ZrMoS4 (P-6m2)

The starting structure is that of MoS2 (P6_3/mmc), with 1/2 of the Mo replaced by Zr in one ordered arrangement.

We optimised the atoms and lattice with plane-wave PBE+D3(BJ) in GPAW, keeping the symmetry. For comparison we relaxed it with LDA (our DFT code).

Computing times, on virtual CPUs of a shared Intel Xeon (Granite Rapids) server
Method | k-points | One run
PBE+D3(BJ) (GPAW) | 12×12×3 | not given
LDA (our DFT code) | 12×12×3 | 13 s on 1 CPU
r2SCAN (VASP) | 12×12×3 | not given
HSE03 (our DFT code) | 7×7×2 | 2.5 min on 1 CPU
One run is the wall time to compute the 6-atom cell from scratch, at fixed geometry with those k-points, plus any analysis of its bands, orbitals and charges, which differs between methods.

The density of states is a broadened average over interpolated bands, and can be 20% or more from the value at the Fermi level itself. The orbitals' densities at the program's own Fermi level add up to more than the PBE+D3(BJ) density of states. Two such values in three are over 10% too low, and some by half. The formation energy's elemental references include the S8 molecule.

The crystal is hexagonal (P-6m2). Its primitive cell in extended XYZ format, in Å:
6
Lattice="3.3346 0 0 -1.6673 2.8878 0 0 0 12.0024" pbc="T T T"
S 1.667 0.963 4.495
S 0 1.925 1.629
S 1.667 0.963 7.507
S 0 1.925 10.374
Zr 1.667 0.963 0
Mo 0 1.925 6.001

Property | PBE+D3(BJ) | LDA
Formation energy (eV/atom) | −1.170 | n/a
Volume per atom (Å³) | 19.26 | 18.82
Density of states at E_F (states/eV per atom) | 0.17 | 0.18

It has no band gap in PBE+D3(BJ), and the states at the Fermi level are mainly Zr d and S p. Local-orbital vdW-DF in the program SIESTA disagrees on the volume per atom, giving 21.87 Å³. The tight-binding model GFN1-xTB disagrees on the band gap, giving 0.44 eV.